Trigonal Mg4IrCu2 from first principles

The starting structure is a calculated one from the Alexandria database (agm006009218).

Method
We optimised the atoms and lattice with plane-wave r2SCAN in our DFT code, keeping the symmetry. For comparison we relaxed it with PBEsol (our DFT code) and the machine-learned potential MACE-MPA-0.

Computing times, on virtual CPUs of a shared AMD EPYC server
Method | k-points | One run
r2SCAN (our DFT code) | 11×11×11 | 83 s on 1 CPU
r2SCAN (VASP) | 11×11×11 | not given
PBEsol (our DFT code) | 11×11×11 | 64 s on 1 CPU
TASK (VASP) | 11×11×11 | not given
r2SCAN+SOC (our DFT code) | 11×11×11 | 86 s on 2 CPUs
HSE06 (our DFT code) | 10×10×10 | 43 s on 16 CPUs
MACE-MPA-0 | n/a | under 1 s on 1 CPU
One run is the wall time to compute the 7-atom cell from scratch, at fixed geometry with those k-points, plus any analysis of its bands, orbitals and charges, which differs between methods.

The density of states is a broadened average over interpolated bands, and can be 20% or more from the value at the Fermi level itself.

Structure
data_Mg4IrCu2
_symmetry_space_group_name_H-M 'R-3m'
_symmetry_Int_Tables_number 166
_cell_length_a 4.381
_cell_length_b 4.381
_cell_length_c 21.249
_cell_angle_alpha 90
_cell_angle_beta 90
_cell_angle_gamma 120
loop_
_atom_site_label
_atom_site_fract_x
_atom_site_fract_y
_atom_site_fract_z
Mg1 0 0 0.1273
Mg2 0 0 0.3786
Cu1 0 0 0.2573
Ir1 0 0 0

Properties
Property | r2SCAN | PBEsol | MACE-MPA-0
Formation energy (eV/atom) | −0.154 | −0.118 | −0.166
Volume per atom (Å³) | 16.82 | 16.62 | 17.29
Bulk modulus (GPa) | n/a | 74 | 61
Density of states at E_F (states/eV per atom) | 0.42 | 0.43 | n/a
Shear modulus (GPa) | n/a | 32 | 27
Debye temperature from elasticity (K) | n/a | 302 | 281
Highest phonon at Γ (cm⁻¹) | n/a | 317 | 286

It has no band gap in r2SCAN. It has none in HSE06 either.

Stability
At 0 K, PBEsol finds no imaginary vibration at the zone centre.